Relaxed structures: Sn2Si4C3Ge3

One point defect at a time was put into Sn2Si4C3Ge3: C vacancy (next to 3 Si and 1 Sn); Si-on-Sn antisite (next to 1 C). The perfect cell has 24 atoms. Its lattice was held, and the atoms relaxed.

A neutral C vacancy (next to 3 Si and 1 Sn) in Sn2Si4C3Ge3 (P1), 24-atom cell, relaxed in r2SCAN:
23
Lattice="0.0109 -3.542 -5.9932 -0.0108 -3.5418 5.9931 -9.5744 1.7711 0.0173" pbc="T T T"
Ge -7.444 -1.618 -3.951
C -4.453 -3.533 -3.549
Si -2.579 -3.476 -3.173
Si -8.495 -3.538 -2.892
Si -5.254 -1.781 -2.878
Si -8.304 -0.003 -1.701
C -8.106 -3.54 -1.032
C -5.472 -5.276 -0.936
Ge -2.223 -3.626 -0.868
C -5.443 -1.812 -0.931
Si -7.291 -5.2 -0.499
Si -7.276 -1.885 -0.493
Sn -0.643 -1.761 -0.037
Sn -0.444 -5.316 0.062
Sn -4.668 0.012 0.131
Sn -4.558 -3.558 0.153
Ge -7.445 -1.919 2.04
Ge -1.222 -1.774 2.421
C -4.44 -3.554 2.473
Ge -0.935 -5.312 2.617
Si -2.578 -3.607 2.863
Si -5.255 -1.763 3.118
Ge -2.287 -3.455 5.172

A neutral C vacancy (next to 3 Si and 1 Sn) in Sn2Si4C3Ge3 (P1), 24-atom cell, relaxed in PBEsol:
23
Lattice="0.0147 -3.5002 -5.9562 -0.0148 -3.5001 5.9561 -9.6278 1.7499 0.0233" pbc="T T T"
Ge -7.518 -1.569 -3.918
C -4.526 -3.492 -3.53
Si -2.644 -3.39 -3.213
Si -8.574 -3.496 -2.863
Si -5.311 -1.758 -2.852
Si -8.282 0 -1.716
C -8.144 -3.501 -1.021
C -5.482 -5.206 -0.918
Ge -2.207 -3.534 -0.898
C -5.47 -1.796 -0.913
Si -7.309 -5.139 -0.487
Si -7.305 -1.864 -0.479
Sn -0.533 -1.735 0.003
Sn -0.43 -5.251 0.062
Sn -4.691 0.008 0.131
Sn -4.554 -3.511 0.155
Ge -7.517 -1.927 2.041
Ge -1.282 -1.755 2.448
C -4.501 -3.513 2.459
Ge -0.908 -5.258 2.632
Si -2.635 -3.613 2.82
Si -5.301 -1.745 3.106
Ge -2.289 -3.46 5.139

A neutral Si-on-Sn antisite (next to 1 C) in Sn2Si4C3Ge3 (P1), 24-atom cell, relaxed in r2SCAN (doubtful: the result may have an error that comes from the set-up or the analysis):
24
Lattice="0.0109 -3.542 -5.9932 -0.0108 -3.5418 5.9931 -9.5744 1.7711 0.0173" pbc="T T T"
Ge -7.385 -1.799 -3.823
C -4.39 -3.535 -3.456
Si -2.508 -3.52 -3.133
Si -5.222 -1.78 -2.782
Si -8.497 -3.543 -2.703
C -8.125 -0.002 -0.902
C -5.533 -5.295 -0.827
Ge -2.096 -3.655 -0.836
C -8.308 -3.543 -0.782
C -5.508 -1.788 -0.826
Si -7.356 -5.332 -0.288
Si -7.344 -1.752 -0.289
Si -0.584 -5.312 -0.14
Sn -0.593 -1.769 -0.096
Sn -4.532 -3.553 0.192
Sn -4.549 0.012 0.184
Ge -1.101 -5.311 2.192
Ge -7.389 -1.743 2.168
Ge -1.132 -1.775 2.373
C -4.411 -3.548 2.542
Si -2.527 -3.566 2.864
Si -8.462 -3.541 3.196
Si -5.23 -1.761 3.215
Ge -2.114 -3.426 5.16

A neutral Si-on-Sn antisite (next to 1 C) in Sn2Si4C3Ge3 (P1), 24-atom cell, relaxed in PBEsol (doubtful: the result may have an error that comes from the set-up or the analysis):
24
Lattice="0.0147 -3.5002 -5.9562 -0.0148 -3.5001 5.9561 -9.6278 1.7499 0.0233" pbc="T T T"
Ge -7.414 -1.78 -3.815
C -4.43 -3.493 -3.432
Si -2.556 -3.472 -3.112
Si -5.25 -1.757 -2.762
Si -8.533 -3.503 -2.682
C -8.16 -0.001 -0.895
C -5.566 -5.236 -0.825
Ge -2.141 -3.652 -0.819
C -8.314 -3.502 -0.774
C -5.55 -1.766 -0.829
Si -7.389 -5.267 -0.3
Si -7.38 -1.735 -0.304
Si -0.504 -5.253 -0.116
Sn -0.57 -1.744 -0.098
Sn -4.582 -3.508 0.204
Sn -4.604 0.006 0.199
Ge -7.417 -1.72 2.139
Ge -1.086 -5.247 2.2
Ge -1.129 -1.755 2.378
C -4.457 -3.507 2.528
Si -2.582 -3.53 2.85
Si -8.501 -3.497 3.182
Si -5.255 -1.744 3.2
Ge -2.172 -3.344 5.141
